Relaxed structures: SrCaSc4O8

In SrCaSc4O8, every Sc atom was replaced by Al or In. Each began in the structure of SrCaSc4O8, and the atoms and the lattice relaxed within its symmetry.

SrCaSc4O8 (F-43m), relaxed in r2SCAN+D3(BJ)-ATM:
{"group": "F-43m", "cell": {"a": 9.142}, "sites": [["Ca", "4b", 0, 0, 0.5], ["O", "16e", 0.1048, 0.1048, 0.1048], ["O", "16e", 0.141, 0.141, 0.641], ["Sc", "16e", 0.1246, 0.1246, 0.8754], ["Sr", "4c", 0.25, 0.25, 0.25]]}

SrCaAl4O8 (F-43m), relaxed in PBEsol:
{"group": "F-43m", "cell": {"a": 8.556}, "sites": [["Al", "16e", 0.1244, 0.1244, 0.1244], ["Ca", "4b", 0, 0, 0.5], ["O", "16e", 0.1015, 0.1015, 0.8985], ["O", "16e", 0.1451, 0.1451, 0.3549], ["Sr", "4d", 0.25, 0.25, 0.75]]}

SrCaAl4O8 (F-43m), relaxed in r2SCAN+D3(BJ)-ATM:
{"group": "F-43m", "cell": {"a": 8.536}, "sites": [["Al", "16e", 0.1243, 0.1243, 0.8757], ["Ca", "4b", 0, 0, 0.5], ["O", "16e", 0.1012, 0.1012, 0.1012], ["O", "16e", 0.1455, 0.1455, 0.6455], ["Sr", "4c", 0.25, 0.25, 0.25]]}

SrCaIn4O8 (F-43m), relaxed in PBEsol:
{"group": "F-43m", "cell": {"a": 9.363}, "sites": [["Ca", "4b", 0, 0, 0.5], ["In", "16e", 0.125, 0.125, 0.875], ["O", "16e", 0.1076, 0.1076, 0.1076], ["O", "16e", 0.1387, 0.1387, 0.6387], ["Sr", "4c", 0.25, 0.25, 0.25]]}

SrCaIn4O8 (F-43m), relaxed in r2SCAN+D3(BJ)-ATM:
{"group": "F-43m", "cell": {"a": 9.357}, "sites": [["Ca", "4b", 0, 0, 0.5], ["In", "16e", 0.1249, 0.1249, 0.8751], ["O", "16e", 0.1071, 0.1071, 0.1071], ["O", "16e", 0.1391, 0.1391, 0.6391], ["Sr", "4c", 0.25, 0.25, 0.25]]}

SrCaIn4O8 (F-43m), held on the lattice of SrCaSc4O8, relaxed in r2SCAN:
{"group": "F-43m", "cell": {"a": 9.164}, "sites": [["Ca", "4b", 0, 0, 0.5], ["In", "16e", 0.1251, 0.1251, 0.8749], ["O", "16e", 0.1078, 0.1078, 0.1078], ["O", "16e", 0.1382, 0.1382, 0.6382], ["Sr", "4c", 0.25, 0.25, 0.25]]}

SrCaIn4O8 (F-43m), held on the lattice of SrCaSc4O8, relaxed in PBEsol:
{"group": "F-43m", "cell": {"a": 9.115}, "sites": [["Ca", "4b", 0, 0, 0.5], ["In", "16e", 0.1252, 0.1252, 0.8748], ["O", "16e", 0.1084, 0.1084, 0.1084], ["O", "16e", 0.1375, 0.1375, 0.6375], ["Sr", "4c", 0.25, 0.25, 0.25]]}

SrCaIn4O8 (F-43m), held on the lattice of SrCaSc4O8, relaxed in r2SCAN+D3(BJ)-ATM:
{"group": "F-43m", "cell": {"a": 9.142}, "sites": [["Ca", "4b", 0, 0, 0.5], ["In", "16e", 0.1251, 0.1251, 0.1251], ["O", "16e", 0.1078, 0.1078, 0.8922], ["O", "16e", 0.1381, 0.1381, 0.3619], ["Sr", "4d", 0.25, 0.25, 0.75]]}
